Monoclinic Nb2SeS3 from first principles

This crystal was built from NbSe2 (R3m) by replacing 75% of the Se by S in an ordered pattern.

Method
r2SCAN+D3(BJ): meta-GGA DFT, gave the structure
HSE06+D3(BJ): hybrid DFT, relaxed for itself
rVV10: plane-wave DFT, relaxed for itself

Computing times, on virtual CPUs of a shared AMD EPYC server
Method | k-points | One run
r2SCAN+D3(BJ) | 6×6×6 | 2.9 min on 1 CPU
rVV10 | 6×6×6 | 1.9 min on 1 CPU
r2SCAN+D3(BJ)-ATM | 6×6×6 | 1.8 min on 1 CPU
HSE06+D3(BJ) | 6×6×6 | 2 min on 8 CPUs
One run is the wall time to compute the 12-atom cell from scratch, at fixed geometry with those k-points, plus any analysis of its bands, orbitals and charges, which differs between methods.

The formation energy's elemental references include the S8 molecule. HSE06+D3(BJ): In tests on layered crystals, this functional made a layer's own lattice about 1% too small, and put the layers about 3% too close. HSE06+D3(BJ) tends to make a metal's bands too wide and its moments too large, so a GGA is often nearer to measurement. The density of states is a broadened average over interpolated bands, and can be 20% or more from the value at the Fermi level itself.

Structure
The crystal is monoclinic (Cm). Its primitive cell in fractional coordinates:
a, b, c = 6.728, 6.739, 7.319 Å; α, β, γ = 62.22°, 117.36°, 119.94°
S 0.2512 0.252 0.7449
S 0.7458 0.252 0.7449
S 0.7551 0.7489 0.7612
S 0.4148 0.5865 0.243
S 0.4163 0.0795 0.2505
S 0.9136 0.0795 0.2505
Se 0.2434 0.766 0.7207
Se 0.9213 0.5759 0.2666
Nb 0.0062 0.0157 0.9967
Nb 0.0016 0.4902 0.9976
Nb 0.5019 0.0063 0.9975
Nb 0.4862 0.4902 0.9976

Properties
Property | Method and value
Formation energy (eV/atom) | r2SCAN+D3(BJ) gives −1.211, HSE06+D3(BJ) gives −1.194, rVV10 gives −1.076
Volume per atom (Å³) | r2SCAN+D3(BJ) gives 20.25, HSE06+D3(BJ) gives 18.78, rVV10 gives 20.85
Density of states within 0.4 eV of E_F (states/eV per atom) | r2SCAN+D3(BJ) gives 0.63, HSE06+D3(BJ) gives 0.46, rVV10 gives 0.72

It has no band gap in r2SCAN+D3(BJ), and the states at the Fermi level are mainly Nb d. It has none in HSE06+D3(BJ) either.

Stability
At 0 K, r2SCAN+D3(BJ) finds no imaginary vibration at the zone centre, though rVV10 finds it unstable, with imaginary vibration at the zone centre (down to 63i cm⁻¹).